Relaxed structures: TaW7

A uniaxial stress strained TaW7 along [001]. Positive strain is tensile. Indices refer to the conventional cell of the ordered crystal (P2/m). On the cubic axes of the simpler crystal in which Ta and W aren't told apart, [001] is of the type <311>. The atoms and the rest of the lattice relaxed, so that the only stress is the imposed one.

TaW7 (P2/m), -0.75% uniaxial strain along [001], relaxed in PBEsol (Quantum ESPRESSO):
{"group": "P2/m", "cell": {"a": 2.749, "b": 8.972, "c": 5.208, "beta": 100.01}, "sites": [["Ta", "1b", 0, 0.5, 0], ["W", "1a", 0, 0, 0], ["W", "1g", 0.5, 0, 0.5], ["W", "1h", 0.5, 0.5, 0.5], ["W", "4o", 0.2516, 0.2475, 0.7493]]}

TaW7 (P2/m), -1.5% uniaxial strain along [001], relaxed in PBEsol (Quantum ESPRESSO):
{"group": "P2/m", "cell": {"a": 2.756, "b": 8.988, "c": 5.169, "beta": 99.94}, "sites": [["Ta", "1b", 0, 0.5, 0], ["W", "1a", 0, 0, 0], ["W", "1g", 0.5, 0, 0.5], ["W", "1h", 0.5, 0.5, 0.5], ["W", "4o", 0.2516, 0.2475, 0.7493]]}

TaW7 (P2/m), -2.25% uniaxial strain along [001], relaxed in PBEsol (Quantum ESPRESSO):
{"group": "P2/m", "cell": {"a": 2.763, "b": 9.004, "c": 5.13, "beta": 99.86}, "sites": [["Ta", "1b", 0, 0.5, 0], ["W", "1a", 0, 0, 0], ["W", "1g", 0.5, 0, 0.5], ["W", "1h", 0.5, 0.5, 0.5], ["W", "4o", 0.2516, 0.2475, 0.7494]]}

TaW7 (P2/m), -2.25% uniaxial strain along [001], other dimensions held, relaxed in PBEsol (Quantum ESPRESSO):
{"group": "P2/m", "cell": {"a": 2.741, "b": 8.954, "c": 5.13, "beta": 99.85}, "sites": [["Ta", "1b", 0, 0.5, 0], ["W", "1a", 0, 0, 0], ["W", "1g", 0.5, 0, 0.5], ["W", "1h", 0.5, 0.5, 0.5], ["W", "4o", 0.2515, 0.2476, 0.7494]]}
